Relaxed structures: SiS2

Biaxial strain was applied to SiS2 in the (001) plane. Positive strain is tensile. The atoms and the rest of the lattice relaxed, so that the only stress is the imposed one.

SiS2 (I-42d), -1.5% biaxial strain in the (001) plane, relaxed in PBEsol (Quantum ESPRESSO):
{"group": "I-42d", "cell": {"a": 5.417, "c": 8.751}, "sites": [["S", "8d", 0.2297, 0.75, 0.125], ["Si", "4a", 0, 0, 0]]}

SiS2 (I-42d), -1.5% biaxial strain in the (001) plane, relaxed in PBE (GPAW):
{"group": "I-42d", "cell": {"a": 5.566, "c": 8.86}, "sites": [["S", "8d", 0.2192, 0.75, 0.125], ["Si", "4a", 0, 0, 0]]}

SiS2 (I-42d), -3% biaxial strain in the (001) plane, relaxed in PBEsol (Quantum ESPRESSO):
{"group": "I-42d", "cell": {"a": 5.334, "c": 8.9}, "sites": [["S", "8d", 0.2342, 0.75, 0.125], ["Si", "4a", 0, 0, 0]]}

SiS2 (I-42d), -3% biaxial strain in the (001) plane, relaxed in PBE (GPAW):
{"group": "I-42d", "cell": {"a": 5.481, "c": 8.996}, "sites": [["S", "8d", 0.2237, 0.75, 0.125], ["Si", "4a", 0, 0, 0]]}

SiS2 (I-42d), -3% biaxial strain in the (001) plane, relaxed in r2SCAN (VASP):
{"group": "I-42d", "cell": {"a": 5.379, "c": 8.98}, "sites": [["S", "8d", 0.2266, 0.75, 0.125], ["Si", "4a", 0, 0, 0]]}

SiS2 (I-42d), -3% biaxial strain in the (001) plane, relaxed in PBE+D3(BJ) (CP2K):
{"group": "I-42d", "cell": {"a": 5.181, "c": 9.128}, "sites": [["S", "8d", 0.2441, 0.75, 0.125], ["Si", "4a", 0, 0, 0]]}

SiS2 (I-42d), -4.5% biaxial strain in the (001) plane, relaxed in PBEsol (Quantum ESPRESSO):
{"group": "I-42d", "cell": {"a": 5.252, "c": 9.05}, "sites": [["S", "8d", 0.2386, 0.75, 0.125], ["Si", "4a", 0, 0, 0]]}

SiS2 (I-42d), -4.5% biaxial strain in the (001) plane, relaxed in PBE (GPAW):
{"group": "I-42d", "cell": {"a": 5.396, "c": 9.135}, "sites": [["S", "8d", 0.2283, 0.75, 0.125], ["Si", "4a", 0, 0, 0]]}

SiS2 (I-42d), -4.5% biaxial strain in the (001) plane, relaxed in r2SCAN (VASP):
{"group": "I-42d", "cell": {"a": 5.296, "c": 9.126}, "sites": [["S", "8d", 0.231, 0.75, 0.125], ["Si", "4a", 0, 0, 0]]}

SiS2 (I-42d), -4.5% biaxial strain in the (001) plane, relaxed in PBE+D3(BJ) (CP2K):
{"group": "I-42d", "cell": {"a": 5.101, "c": 9.274}, "sites": [["S", "8d", 0.2484, 0.75, 0.125], ["Si", "4a", 0, 0, 0]]}

SiS2 (I-42d), -4.5% biaxial strain in the (001) plane, other dimensions held, relaxed in PBEsol (Quantum ESPRESSO):
{"group": "I-42d", "cell": {"a": 5.252, "c": 8.606}, "sites": [["S", "8d", 0.2442, 0.75, 0.125], ["Si", "4a", 0, 0, 0]]}

SiS2 (I-42d), -4.5% biaxial strain in the (001) plane, other dimensions held, relaxed in PBE (GPAW):
{"group": "I-42d", "cell": {"a": 5.396, "c": 8.727}, "sites": [["S", "8d", 0.2334, 0.75, 0.125], ["Si", "4a", 0, 0, 0]]}

SiS2 (I-42d), -4.5% biaxial strain in the (001) plane, other dimensions held, relaxed in r2SCAN (VASP):
{"group": "I-42d", "cell": {"a": 5.296, "c": 8.694}, "sites": [["S", "8d", 0.2362, 0.75, 0.125], ["Si", "4a", 0, 0, 0]]}

SiS2 (I-42d), -4.5% biaxial strain in the (001) plane, other dimensions held, relaxed in PBE+D3(BJ) (CP2K):
{"group": "I-42d", "cell": {"a": 5.101, "c": 8.832}, "sites": [["S", "8d", 0.2466, 0.75, 0.625], ["Si", "4a", 0, 0, 0]]}
